Relaxed structures: La5Ir2Sb

One point defect at a time was put into La5Ir2Sb: Sb vacancy; La vacancy (3-fold site). The perfect cell has 32 atoms. Its lattice was held, and the atoms relaxed.

La5Ir2Sb (Fmmm), relaxed in r2SCAN:
{"group": "Fmmm", "cell": {"a": 11.575, "b": 11.575, "c": 13.915}, "sites": [["Ir", "8g", 0.1422, 0, 0], ["Ir", "8h", 0, 0.1422, 0.5], ["La", "8e", 0.25, 0.25, 0], ["La", "16m", 0, 0.1587, 0.1328], ["La", "16n", 0.1587, 0, 0.367], ["Sb", "8f", 0.25, 0.25, 0.25]]}

La5Ir2Sb (Fmmm), relaxed in r2SCAN+D3(BJ)-ATM:
{"group": "Fmmm", "cell": {"a": 11.528, "b": 11.528, "c": 13.8}, "sites": [["Ir", "8g", 0.1418, 0, 0], ["Ir", "8h", 0, 0.1418, 0.5], ["La", "8e", 0.25, 0.25, 0], ["La", "16m", 0, 0.1585, 0.134], ["La", "16n", 0.1586, 0, 0.3662], ["Sb", "8f", 0.25, 0.25, 0.25]]}

A neutral Sb vacancy in La5Ir2Sb (Fmmm), 32-atom cell, relaxed in r2SCAN:
{"group": "C222", "cell": {"a": 11.575, "b": 13.915, "c": 11.575}, "sites": [["Ir", "4k", 0.25, 0.25, 0.6081], ["Ir", "4k", 0.25, 0.25, 0.8937], ["Ir", "8l", 0.107, 0.25, 0.2475], ["La", "4g", 0, 0.2434, 0], ["La", "4h", 0, 0.2474, 0.5], ["La", "8l", 0.0907, 0.3809, 0.7472], ["La", "8l", 0.0934, 0.1157, 0.7501], ["La", "8l", 0.2493, 0.3827, 0.4076], ["La", "8l", 0.2498, 0.1177, 0.0918], ["Sb", "2a", 0, 0, 0], ["Sb", "2c", 0, 0.5, 0.5], ["Sb", "2d", 0, 0, 0.5]]}

A neutral Sb vacancy in La5Ir2Sb (Fmmm), 32-atom cell, relaxed in PBEsol:
{"group": "C222", "cell": {"a": 11.384, "b": 13.658, "c": 11.384}, "sites": [["Ir", "4k", 0.25, 0.25, 0.6121], ["Ir", "4k", 0.25, 0.25, 0.8908], ["Ir", "8l", 0.1107, 0.2501, 0.2479], ["La", "4g", 0, 0.2429, 0], ["La", "4h", 0, 0.2479, 0.5], ["La", "8l", 0.09, 0.383, 0.7484], ["La", "8l", 0.0915, 0.114, 0.7502], ["La", "8l", 0.2493, 0.3846, 0.4097], ["La", "8l", 0.2493, 0.3844, 0.0911], ["Sb", "2a", 0, 0, 0], ["Sb", "2c", 0, 0.5, 0.5], ["Sb", "2d", 0, 0, 0.5]]}

A neutral Sb vacancy in La5Ir2Sb (Fmmm), 32-atom cell, relaxed in r2SCAN+D3(BJ)-ATM:
{"group": "C222", "cell": {"a": 11.528, "b": 13.8, "c": 11.528}, "sites": [["Ir", "4k", 0.25, 0.25, 0.6086], ["Ir", "4k", 0.25, 0.25, 0.8933], ["Ir", "8l", 0.1075, 0.2503, 0.2474], ["La", "4g", 0, 0.2452, 0], ["La", "4h", 0, 0.2479, 0.5], ["La", "8l", 0.091, 0.3824, 0.7476], ["La", "8l", 0.0931, 0.1151, 0.7502], ["La", "8l", 0.2494, 0.3837, 0.4076], ["La", "8l", 0.2497, 0.1166, 0.0918], ["Sb", "2a", 0, 0, 0], ["Sb", "2c", 0, 0.5, 0.5], ["Sb", "2d", 0, 0, 0.5]]}

A neutral La vacancy (3-fold site) in La5Ir2Sb (Fmmm), 32-atom cell, relaxed in r2SCAN:
31
Lattice="-4.0924 4.0924 6.9577 4.0924 -4.0924 6.9577 8.1848 8.1848 0" pbc="T T T"
La 2.832 1.279 1.801
La 5.463 6.904 1.849
Sb -0.01 0.053 3.469
Sb 4.124 4.108 3.574
La 5.36 1.267 4.774
La 2.75 -1.343 5.061
La 1.373 2.871 5.091
La 6.796 5.418 5.125
La 5.334 9.426 5.119
La 2.631 6.723 5.154
Ir 7.167 3.074 6.717
Ir 5.158 -1.145 6.768
Ir 2.947 1.066 6.768
La 0.045 0.033 6.938
Ir -1.15 2.943 6.965
Ir 1.103 5.195 6.96
Ir 9.419 5.327 7.022
Ir 5.317 7.096 6.999
Ir 3.003 9.41 6.999
La 7.391 0.314 7.377
La 4.407 3.299 7.377
La 2.799 6.891 8.672
La 2.938 -1.154 8.828
La 1.279 2.832 8.759
La 6.904 5.463 8.807
La 5.415 9.507 8.809
Sb 0.053 -0.01 10.427
Sb 4.108 4.124 10.531
La 2.871 1.373 12.049
La 5.418 6.796 12.082
La 0.033 0.045 13.896

A neutral La vacancy (3-fold site) in La5Ir2Sb (Fmmm), 32-atom cell, relaxed in PBEsol:
31
Lattice="-4.025 4.025 6.8292 4.025 -4.025 6.8292 8.05 8.05 0" pbc="T T T"
La 2.774 1.287 1.8
La 5.37 6.778 1.834
Sb -0.007 0.05 3.401
Sb 4.051 4.049 3.527
La 5.264 1.239 4.713
La 2.686 -1.339 4.94
La 1.34 2.808 4.974
La 6.705 5.355 4.995
La 5.256 9.281 4.985
La 2.603 6.628 5.056
Ir 5.062 -1.119 6.648
Ir 2.906 1.037 6.648
Ir 7.061 3.036 6.592
La 0.038 0.033 6.819
Ir -1.125 2.9 6.822
Ir 1.066 5.091 6.844
Ir 9.235 5.21 6.889
Ir 5.171 6.966 6.864
Ir 2.941 9.196 6.864
La 7.393 0.29 7.199
La 4.315 3.368 7.199
La 1.287 2.774 8.629
La 2.73 6.755 8.578
La 2.898 -1.127 8.686
La 6.778 5.37 8.663
La 5.316 9.341 8.659
Sb 0.05 -0.007 10.23
Sb 4.049 4.051 10.356
La 2.808 1.34 11.803
La 5.355 6.705 11.824
La 0.033 0.038 13.649

A neutral La vacancy (3-fold site) in La5Ir2Sb (Fmmm), 32-atom cell, relaxed in r2SCAN+D3(BJ)-ATM:
31
Lattice="-4.0759 4.0759 6.9002 4.0759 -4.0759 6.9002 8.1518 8.1518 0" pbc="T T T"
La 2.82 1.282 1.801
La 5.433 6.873 1.846
Sb -0.009 0.051 3.441
Sb 4.104 4.095 3.55
La 5.334 1.258 4.731
La 2.739 -1.337 5.009
La 1.36 2.861 5.035
La 6.78 5.401 5.067
La 2.626 6.701 5.106
La 5.312 9.387 5.059
Ir 5.139 -1.141 6.715
Ir 2.935 1.063 6.715
Ir 7.138 3.062 6.657
La 0.044 0.033 6.886
Ir -1.147 2.928 6.904
Ir 1.096 5.172 6.908
Ir 5.283 7.056 6.941
Ir 2.98 9.359 6.941
Ir 9.378 5.302 6.965
La 7.389 0.306 7.299
La 4.382 3.313 7.299
La 2.789 6.865 8.623
La 1.282 2.82 8.701
La 6.873 5.433 8.747
La 5.389 9.465 8.747
La 2.931 -1.145 8.773
Sb 0.051 -0.009 10.341
Sb 4.095 4.104 10.45
La 2.861 1.36 11.935
La 5.401 6.78 11.967
La 0.033 0.044 13.786
